La2Y4SnSiC2 (I4/mmm)

This crystal was built from Y3SnC (Pm-3m) by replacing 50% of the Sn by Ge in an ordered pattern, then replacing Ge by Si, then replacing 33.3% of the Y by La in an ordered pattern.

Method
The DFT code relaxed the cell in r2SCAN, with the DFT code's soft PAW datasets, plane waves to 500 eV, Gaussian smearing of 0.1 eV. A copy was also relaxed with the hybrid HSE06 and PBEsol.

Computing times, on virtual CPUs of a shared AMD EPYC server
Method | k-points | One run
r2SCAN | 6×6×6 | 51 s on 1 CPU
PBEsol | 6×6×6 | 32 s on 1 CPU
HSE06 | 6×6×6 | 48 s on 8 CPUs
One run is the wall time to compute the 10-atom cell from scratch, at fixed geometry with those k-points, plus any analysis of its bands, orbitals and charges, which differs between methods.

The formation energy's elemental references include diamond-cubic C. HSE06 tends to make a metal's bands too wide and its moments too large, so a GGA is often nearer to measurement. The density of states is a broadened average over interpolated bands, and can be 20% or more from the value at the Fermi level itself.

Properties
Property | r2SCAN | HSE06 | PBEsol
Formation energy (eV/atom) | −0.608 | −0.575 | −0.507
Volume per atom (Å³) | 24.58 | 24.42 | 23.70
Bulk modulus (GPa) | n/a | 80 | 80
Density of states within 0.4 eV of E_F (states/eV per atom) | 0.45 | 0.40 | 0.47
Shear modulus (GPa) | n/a | 59 | 55
Debye temperature from elasticity (K) | n/a | 371 | 359

It has no band gap in r2SCAN, and the states at the Fermi level are mainly Y d and La d. It has none in HSE06 either.

Stability
At 0 K, r2SCAN finds it unstable, with imaginary vibration at the zone centre (down to 38i cm⁻¹), though PBEsol finds no imaginary vibration at the zone centre.

Structure
data_La2Y4SnSiC2
_symmetry_space_group_name_H-M 'I4/mmm'
_symmetry_Int_Tables_number 139
_cell_length_a 6.912
_cell_length_b 6.912
_cell_length_c 10.288
_cell_angle_alpha 90
_cell_angle_beta 90
_cell_angle_gamma 90
loop_
_atom_site_label
_atom_site_fract_x
_atom_site_fract_y
_atom_site_fract_z
C1 0 0.5 0.25
La1 0 0.5 0
Y1 0.25 0.25 0.25
Si1 0 0 0
Sn1 0 0 0.5